Relaxed structures: LiSbO2

A uniaxial stress strained LiSbO2 along [110]. Positive strain is tensile. Indices refer to the conventional cell of the ordered crystal (P4mm). The atoms and the rest of the lattice relaxed, so that the only stress is the imposed one.

LiSbO2 (P4mm), -1.6% uniaxial strain along [110], relaxed in rev-vdW-DF2 (VASP):
{"group": "Cmm2", "cell": {"a": 5.28, "b": 5.353, "c": 4.158}, "sites": [["Li", "2b", 0, 0.5, 0.8506], ["O", "4c", 0.25, 0.25, 0.9752], ["Sb", "2a", 0, 0, 0.1991]]}

LiSbO2 (P4mm), -0.8% uniaxial strain along [110], relaxed in rev-vdW-DF2 (VASP):
{"group": "Cmm2", "cell": {"a": 5.323, "b": 5.359, "c": 4.109}, "sites": [["Li", "2b", 0, 0.5, 0.8517], ["O", "4c", 0.25, 0.25, 0.9744], ["Sb", "2a", 0, 0, 0.1995]]}

LiSbO2 (P4mm), +0.8% uniaxial strain along [110], relaxed in rev-vdW-DF2 (VASP):
{"group": "Cmm2", "cell": {"a": 5.372, "b": 5.409, "c": 4.014}, "sites": [["Li", "2b", 0, 0.5, 0.1459], ["O", "4c", 0.25, 0.25, 0.027], ["Sb", "2a", 0, 0, 0.8]]}

LiSbO2 (P4mm), +1.6% uniaxial strain along [110], relaxed in rev-vdW-DF2 (VASP) (doubtful):
{"group": "Cmm2", "cell": {"a": 5.379, "b": 5.452, "c": 3.97}, "sites": [["Li", "2b", 0, 0.5, 0.1446], ["O", "4c", 0.25, 0.25, 0.0277], ["Sb", "2a", 0, 0, 0.8]]}

LiSbO2 (P4mm), +1.6% uniaxial strain along [110], other dimensions held, relaxed in rev-vdW-DF2 (VASP):
{"group": "Cmm2", "cell": {"a": 5.366, "b": 5.452, "c": 4.06}, "sites": [["Li", "2b", 0, 0.5, 0.1435], ["O", "4c", 0.25, 0.25, 0.0265], ["Sb", "2a", 0, 0, 0.8036]]}
